Relaxed structures: Ta

Films of Ta with (110) faces were cut to different thicknesses. Each has the bulk's composition, and bare surfaces. The in-plane lattice was held at the bulk's, and all atoms relaxed.

The (110) surface of Ta (Im-3m), 16.4 Å film, relaxed in PBE (VASP):
7
Lattice="2.8762 0 0 -0.9587 2.7117 0 0 0 27.0907" pbc="T T F"
Ta 0.959 1.356 6.605
Ta 0 0 8.848
Ta 0.959 1.356 11.197
Ta 0 0 13.545
Ta 0.959 1.356 15.894
Ta 0 0 18.243
Ta 0.959 1.356 20.486

The (110) surface of Ta (Im-3m), 21.1 Å film, relaxed in PBE (VASP):
9
Lattice="2.8762 0 0 -0.9587 2.7117 0 0 0 31.7875" pbc="T T F"
Ta 0.959 1.356 6.603
Ta 0 0 8.846
Ta 0.959 1.356 11.192
Ta 0 0 13.541
Ta 0.959 1.356 15.894
Ta 0 0 18.246
Ta 0.959 1.356 20.595
Ta 0 0 22.942
Ta 0.959 1.356 25.185
